Relaxed structures: Pd5ZnBi

Biaxial strain was applied to Pd5ZnBi in the (001) plane. Positive strain is tensile. Indices refer to the conventional cell of the ordered crystal (P4/mmm). The atoms and the rest of the lattice relaxed, so that the only stress is the imposed one.

Pd5ZnBi (P4/mmm), relaxed in PBEsol (VASP):
{"group": "P4/mmm", "cell": {"a": 3.892, "c": 7.711}, "sites": [["Bi", "1b", 0, 0, 0.5], ["Pd", "1a", 0, 0, 0], ["Pd", "4i", 0, 0.5, 0.246], ["Zn", "1c", 0.5, 0.5, 0]]}

Pd5ZnBi (P4/mmm), +1% biaxial strain in the (001) plane, relaxed in r2SCAN (VASP):
{"group": "P4/mmm", "cell": {"a": 3.986, "c": 7.59}, "sites": [["Bi", "1b", 0, 0, 0.5], ["Pd", "1a", 0, 0, 0], ["Pd", "4i", 0, 0.5, 0.246], ["Zn", "1c", 0.5, 0.5, 0]]}

Pd5ZnBi (P4/mmm), +1% biaxial strain in the (001) plane, relaxed in PBEsol (VASP):
{"group": "P4/mmm", "cell": {"a": 3.931, "c": 7.598}, "sites": [["Bi", "1b", 0, 0, 0.5], ["Pd", "1a", 0, 0, 0], ["Pd", "4i", 0, 0.5, 0.2458], ["Zn", "1c", 0.5, 0.5, 0]]}

Pd5ZnBi (P4/mmm), +2% biaxial strain in the (001) plane, relaxed in r2SCAN (VASP):
{"group": "P4/mmm", "cell": {"a": 4.026, "c": 7.475}, "sites": [["Bi", "1b", 0, 0, 0.5], ["Pd", "1a", 0, 0, 0], ["Pd", "4i", 0, 0.5, 0.2458], ["Zn", "1c", 0.5, 0.5, 0]]}

Pd5ZnBi (P4/mmm), +2% biaxial strain in the (001) plane, relaxed in PBEsol (VASP):
{"group": "P4/mmm", "cell": {"a": 3.97, "c": 7.493}, "sites": [["Bi", "1b", 0, 0, 0.5], ["Pd", "1a", 0, 0, 0], ["Pd", "4i", 0, 0.5, 0.2455], ["Zn", "1c", 0.5, 0.5, 0]]}

Pd5ZnBi (P4/mmm), +3% biaxial strain in the (001) plane, relaxed in r2SCAN (VASP):
{"group": "P4/mmm", "cell": {"a": 4.065, "c": 7.358}, "sites": [["Bi", "1b", 0, 0, 0.5], ["Pd", "1a", 0, 0, 0], ["Pd", "4i", 0, 0.5, 0.2455], ["Zn", "1c", 0.5, 0.5, 0]]}

Pd5ZnBi (P4/mmm), +3% biaxial strain in the (001) plane, relaxed in PBEsol (VASP):
{"group": "P4/mmm", "cell": {"a": 4.009, "c": 7.378}, "sites": [["Bi", "1b", 0, 0, 0.5], ["Pd", "1a", 0, 0, 0], ["Pd", "4i", 0, 0.5, 0.2453], ["Zn", "1c", 0.5, 0.5, 0]]}

Pd5ZnBi (P4/mmm), +3% biaxial strain in the (001) plane, other dimensions held, relaxed in r2SCAN (VASP):
{"group": "P4/mmm", "cell": {"a": 4.065, "c": 7.696}, "sites": [["Bi", "1b", 0, 0, 0.5], ["Pd", "1a", 0, 0, 0], ["Pd", "4i", 0, 0.5, 0.2436], ["Zn", "1c", 0.5, 0.5, 0]]}

Pd5ZnBi (P4/mmm), +3% biaxial strain in the (001) plane, other dimensions held, relaxed in PBEsol (VASP):
{"group": "P4/mmm", "cell": {"a": 4.009, "c": 7.71}, "sites": [["Bi", "1b", 0, 0, 0.5], ["Pd", "1a", 0, 0, 0], ["Pd", "4i", 0, 0.5, 0.2434], ["Zn", "1c", 0.5, 0.5, 0]]}
